Relaxed structures: VPt

Films of VPt with (110) faces were cut to different thicknesses. Each has the bulk's composition, and bare surfaces. The in-plane lattice was held at the bulk's, and all atoms relaxed.

VPt (P4/mmm), relaxed in BEEF-vdW (VASP):
{"group": "P4/mmm", "cell": {"a": 2.709, "c": 3.918}, "sites": [["Pt", "1d", 0.5, 0.5, 0.5], ["V", "1a", 0, 0, 0]]}

VPt (P4/mmm), relaxed in r2SCAN+SOC (our DFT code):
{"group": "P4/mmm", "cell": {"a": 2.683, "c": 3.883}, "sites": [["Pt", "1d", 0.5, 0.5, 0.5], ["V", "1a", 0, 0, 0]]}

The (110) surface of VPt (P4/mmm), 5.7 Å film, relaxed in r2SCAN (our DFT code):
6
Lattice="3.8874 0 0 0 3.7956 0 0 0 16.7763" pbc="T T F"
Pt 1.944 0 6.529
V 0 1.898 6.6
V 0 0 8.388
Pt 1.944 1.898 8.388
Pt 1.944 0 10.247
V 0 1.898 10.177

The (110) surface of VPt (P4/mmm), 5.7 Å film, relaxed in PBEsol (our DFT code):
6
Lattice="3.8645 0 0 0 3.7763 0 0 0 16.7763" pbc="T T F"
Pt 1.932 0 6.543
V 0 1.888 6.606
V 0 0 8.388
Pt 1.932 1.888 8.388
Pt 1.932 0 10.234
V 0 1.888 10.17

The (110) surface of VPt (P4/mmm), 5.7 Å film, relaxed in BEEF-vdW (VASP):
6
Lattice="3.918 0 0 0 3.8315 0 0 0 16.7763" pbc="T T F"
Pt 1.959 0 6.49
V 0 1.916 6.6
V 0 0 8.388
Pt 1.959 1.916 8.388
V 0 1.916 10.176
Pt 1.959 0 10.286

The (110) surface of VPt (P4/mmm), 5.7 Å film, relaxed in r2SCAN+SOC (our DFT code):
6
Lattice="3.883 0 0 0 3.7938 0 0 0 16.7763" pbc="T T F"
Pt 1.942 0 6.532
V 0 1.897 6.601
V 0 0 8.388
Pt 1.942 1.897 8.388
Pt 1.942 0 10.244
V 0 1.897 10.175

The (110) surface of VPt (P4/mmm), 9.4 Å film, relaxed in r2SCAN (our DFT code):
10
Lattice="3.8874 0 0 0 3.7956 0 0 0 20.5527" pbc="T T F"
Pt 1.944 0 6.525
V 0 1.898 6.594
V 0 0 8.304
Pt 1.944 1.898 8.39
Pt 1.944 0 10.276
V 0 1.898 10.276
V 0 0 12.248
Pt 1.944 1.898 12.163
Pt 1.944 0 14.028
V 0 1.898 13.959

The (110) surface of VPt (P4/mmm), 9.4 Å film, relaxed in PBEsol (our DFT code):
10
Lattice="3.8645 0 0 0 3.7763 0 0 0 20.5527" pbc="T T F"
Pt 1.932 0 6.547
V 0 1.888 6.61
V 0 0 8.317
Pt 1.932 1.888 8.399
Pt 1.932 0 10.276
V 0 1.888 10.276
V 0 0 12.235
Pt 1.932 1.888 12.154
V 0 1.888 13.942
Pt 1.932 0 14.006

The (110) surface of VPt (P4/mmm), 9.4 Å film, relaxed in BEEF-vdW (VASP):
10
Lattice="3.918 0 0 0 3.8315 0 0 0 20.5527" pbc="T T F"
Pt 1.959 0 6.467
V 0 1.916 6.576
V 0 0 8.284
Pt 1.959 1.916 8.369
Pt 1.959 0 10.276
V 0 1.916 10.276
Pt 1.959 1.916 12.184
V 0 0 12.269
V 0 1.916 13.977
Pt 1.959 0 14.086

The (110) surface of VPt (P4/mmm), 9.4 Å film, relaxed in r2SCAN+SOC (our DFT code):
10
Lattice="3.883 0 0 0 3.7938 0 0 0 20.5527" pbc="T T F"
Pt 1.942 0 6.531
V 0 1.897 6.592
V 0 0 8.309
Pt 1.942 1.897 8.392
Pt 1.942 0 10.276
V 0 1.897 10.276
V 0 0 12.243
Pt 1.942 1.897 12.161
Pt 1.942 0 14.022
V 0 1.897 13.961

The (110) surface of VPt (P4/mmm), 13.2 Å film, relaxed in r2SCAN (our DFT code):
14
Lattice="3.8874 0 0 0 3.7956 0 0 0 24.329" pbc="T T F"
Pt 1.944 0 6.516
V 0 1.898 6.578
V 0 0 8.3
Pt 1.944 1.898 8.381
Pt 1.944 0 10.275
V 0 1.898 10.271
V 0 0 12.164
Pt 1.944 1.898 12.164
Pt 1.944 0 14.054
V 0 1.898 14.058
Pt 1.944 1.898 15.948
V 0 0 16.029
Pt 1.944 0 17.813
V 0 1.898 17.751

The (110) surface of VPt (P4/mmm), 13.2 Å film, relaxed in PBEsol (our DFT code):
14
Lattice="3.8645 0 0 0 3.7763 0 0 0 24.329" pbc="T T F"
Pt 1.932 0 6.548
V 0 1.888 6.603
V 0 0 8.321
Pt 1.932 1.888 8.401
Pt 1.932 0 10.285
V 0 1.888 10.277
V 0 0 12.164
Pt 1.932 1.888 12.164
Pt 1.932 0 14.044
V 0 1.888 14.052
Pt 1.932 1.888 15.928
V 0 0 16.008
V 0 1.888 17.726
Pt 1.932 0 17.781

The (110) surface of VPt (P4/mmm), 13.2 Å film, relaxed in BEEF-vdW (VASP):
14
Lattice="3.918 0 0 0 3.8315 0 0 0 24.329" pbc="T T F"
Pt 1.959 0 6.435
V 0 1.916 6.538
V 0 0 8.26
Pt 1.959 1.916 8.34
V 0 1.916 10.247
Pt 1.959 0 10.256
V 0 0 12.164
Pt 1.959 1.916 12.164
Pt 1.959 0 14.073
V 0 1.916 14.082
Pt 1.959 1.916 15.989
V 0 0 16.069
V 0 1.916 17.791
Pt 1.959 0 17.894

The (110) surface of VPt (P4/mmm), 13.2 Å film, relaxed in r2SCAN+SOC (our DFT code):
14
Lattice="3.883 0 0 0 3.7938 0 0 0 24.329" pbc="T T F"
Pt 1.942 0 6.522
V 0 1.897 6.58
V 0 0 8.306
Pt 1.942 1.897 8.383
Pt 1.942 0 10.276
V 0 1.897 10.274
V 0 0 12.164
Pt 1.942 1.897 12.164
Pt 1.942 0 14.053
V 0 1.897 14.055
Pt 1.942 1.897 15.946
V 0 0 16.023
V 0 1.897 17.749
Pt 1.942 0 17.807

The (110) surface of VPt (P4/mmm), 17.0 Å film, relaxed in r2SCAN (our DFT code):
18
Lattice="3.8874 0 0 0 3.7956 0 0 0 28.1053" pbc="T T F"
Pt 1.944 0 6.507
V 0 1.898 6.561
V 0 0 8.293
Pt 1.944 1.898 8.373
Pt 1.944 0 10.265
V 0 1.898 10.258
V 0 0 12.156
Pt 1.944 1.898 12.155
Pt 1.944 0 14.053
V 0 1.898 14.053
V 0 0 15.95
Pt 1.944 1.898 15.95
Pt 1.944 0 17.84
V 0 1.898 17.847
Pt 1.944 1.898 19.733
V 0 0 19.812
V 0 1.898 21.544
Pt 1.944 0 21.599

The (110) surface of VPt (P4/mmm), 17.0 Å film, relaxed in PBEsol (our DFT code):
18
Lattice="3.8645 0 0 0 3.7763 0 0 0 28.1053" pbc="T T F"
Pt 1.932 0 6.547
V 0 1.888 6.595
V 0 0 8.324
Pt 1.932 1.888 8.4
Pt 1.932 0 10.284
V 0 1.888 10.272
V 0 0 12.166
Pt 1.932 1.888 12.165
Pt 1.932 0 14.053
V 0 1.888 14.053
V 0 0 15.939
Pt 1.932 1.888 15.941
Pt 1.932 0 17.821
V 0 1.888 17.834
Pt 1.932 1.888 19.705
V 0 0 19.781
V 0 1.888 21.51
Pt 1.932 0 21.559

The (110) surface of VPt (P4/mmm), 17.0 Å film, relaxed in BEEF-vdW (VASP):
18
Lattice="3.918 0 0 0 3.8315 0 0 0 28.1053" pbc="T T F"
Pt 1.959 0 6.409
V 0 1.916 6.505
V 0 0 8.234
Pt 1.959 1.916 8.312
Pt 1.959 0 10.227
V 0 1.916 10.218
V 0 0 12.138
Pt 1.959 1.916 12.137
Pt 1.959 0 14.053
V 0 1.916 14.053
V 0 0 15.967
Pt 1.959 1.916 15.969
Pt 1.959 0 17.878
V 0 1.916 17.888
Pt 1.959 1.916 19.793
V 0 0 19.871
V 0 1.916 21.601
Pt 1.959 0 21.696

The (110) surface of VPt (P4/mmm), 17.0 Å film, relaxed in r2SCAN+SOC (our DFT code):
18
Lattice="3.883 0 0 0 3.7938 0 0 0 28.1053" pbc="T T F"
Pt 1.942 0 6.513
V 0 1.897 6.566
V 0 0 8.299
Pt 1.942 1.897 8.374
Pt 1.942 0 10.267
V 0 1.897 10.262
V 0 0 12.157
Pt 1.942 1.897 12.156
Pt 1.942 0 14.053
V 0 1.897 14.053
V 0 0 15.948
Pt 1.942 1.897 15.949
Pt 1.942 0 17.838
V 0 1.897 17.844
Pt 1.942 1.897 19.731
V 0 0 19.806
V 0 1.897 21.539
Pt 1.942 0 21.592
